Relaxed structures: NbVF6

In NbVF6, every F atom was replaced by Cl or Br. Each began in the structure of NbVF6, and the atoms and the lattice relaxed within its symmetry.

NbVF6 (I4/mmm), spin-polarized, relaxed in BLYP (SIESTA):
{"group": "I4/mmm", "cell": {"a": 5.767, "c": 8.122}, "sites": [["F", "4e", 0, 0, 0.2494], ["F", "8h", 0.2497, 0.2497, 0], ["Nb", "2a", 0, 0, 0], ["V", "2b", 0, 0, 0.5]]}

NbVBr6 (I4/mmm), spin-polarized, unstable to distortion according to a learned potential, relaxed in BLYP (SIESTA):
{"group": "I4/mmm", "cell": {"a": 7.473, "c": 10.571}, "sites": [["Br", "4e", 0, 0, 0.2473], ["Br", "8h", 0.2476, 0.2476, 0], ["Nb", "2a", 0, 0, 0], ["V", "2b", 0, 0, 0.5]]}
